Relaxed structures: TlPbBr3

The crystal structure of TlPbBr3 was changed from Pnma to R-3c, Pm-3m or I4/mcm. The composition was held, and the atoms and the lattice relaxed within each structure's symmetry.

TlPbBr3 (Pnma), relaxed in r2SCAN (VASP):
{"group": "Pnma", "cell": {"a": 8.451, "b": 4.609, "c": 17.386}, "sites": [["Br", "4c", 0.0094, 0.25, 0.5965], ["Br", "4c", 0.1354, 0.75, 0.9464], ["Br", "4c", 0.1722, 0.25, 0.2109], ["Pb", "4c", 0.23, 0.75, 0.5437], ["Tl", "4c", 0.12, 0.25, 0.7976]]}

TlPbBr3 (Pnma), relaxed in PBEsol (GPAW):
{"group": "Pnma", "cell": {"a": 8.188, "b": 4.551, "c": 17.191}, "sites": [["Br", "4c", 0.0088, 0.25, 0.5968], ["Br", "4c", 0.1328, 0.75, 0.9439], ["Br", "4c", 0.1735, 0.25, 0.2128], ["Pb", "4c", 0.2335, 0.75, 0.544], ["Tl", "4c", 0.1185, 0.25, 0.7978]]}

TlPbBr3 (Pnma), relaxed in HSE06 (VASP):
{"group": "Pnma", "cell": {"a": 8.675, "b": 4.577, "c": 17.64}, "sites": [["Br", "4c", 0.0104, 0.25, 0.5933], ["Br", "4c", 0.1374, 0.75, 0.9471], ["Br", "4c", 0.1739, 0.25, 0.2061], ["Pb", "4c", 0.2259, 0.75, 0.5409], ["Tl", "4c", 0.1189, 0.25, 0.7954]]}

TlPbBr3 (R-3c), unstable to distortion according to a learned potential, relaxed in PBEsol (GPAW):
{"group": "R-3c", "cell": {"a": 8.169, "c": 18.887}, "sites": [["Br", "18e", 0, 0.3915, 0.25], ["Pb", "6b", 0, 0, 0], ["Tl", "6a", 0, 0, 0.25]]}

TlPbBr3 (R-3c), unstable to distortion according to a learned potential, relaxed in HSE06 (VASP):
{"group": "R-3c", "cell": {"a": 8.249, "c": 19.833}, "sites": [["Br", "18e", 0, 0.3986, 0.25], ["Pb", "6b", 0, 0, 0], ["Tl", "6a", 0, 0, 0.25]]}

TlPbBr3 (Pm-3m), unstable to distortion according to a learned potential, relaxed in r2SCAN (VASP):
{"group": "Pm-3m", "cell": {"a": 5.876}, "sites": [["Br", "3c", 0, 0.5, 0.5], ["Pb", "1b", 0.5, 0.5, 0.5], ["Tl", "1a", 0, 0, 0]]}

TlPbBr3 (Pm-3m), unstable to distortion according to a learned potential, relaxed in PBEsol (GPAW):
{"group": "Pm-3m", "cell": {"a": 5.801}, "sites": [["Br", "3c", 0, 0.5, 0.5], ["Pb", "1b", 0.5, 0.5, 0.5], ["Tl", "1a", 0, 0, 0]]}

TlPbBr3 (Pm-3m), unstable to distortion according to a learned potential, relaxed in HSE06 (VASP):
{"group": "Pm-3m", "cell": {"a": 5.913}, "sites": [["Br", "3c", 0, 0.5, 0.5], ["Pb", "1b", 0.5, 0.5, 0.5], ["Tl", "1a", 0, 0, 0]]}

TlPbBr3 (I4/mcm), unstable to distortion according to a learned potential, relaxed in PBEsol (GPAW):
{"group": "I4/mcm", "cell": {"a": 7.906, "c": 11.679}, "sites": [["Br", "4a", 0, 0, 0.25], ["Br", "8h", 0.1618, 0.3382, 0.5], ["Pb", "4c", 0, 0, 0], ["Tl", "4b", 0, 0.5, 0.25]]}

TlPbBr3 (I4/mcm), unstable to distortion according to a learned potential, relaxed in HSE06 (VASP):
{"group": "I4/mcm", "cell": {"a": 8.084, "c": 11.883}, "sites": [["Br", "4a", 0, 0, 0.25], ["Br", "8h", 0.1666, 0.3334, 0.5], ["Pb", "4c", 0, 0, 0], ["Tl", "4b", 0, 0.5, 0.25]]}
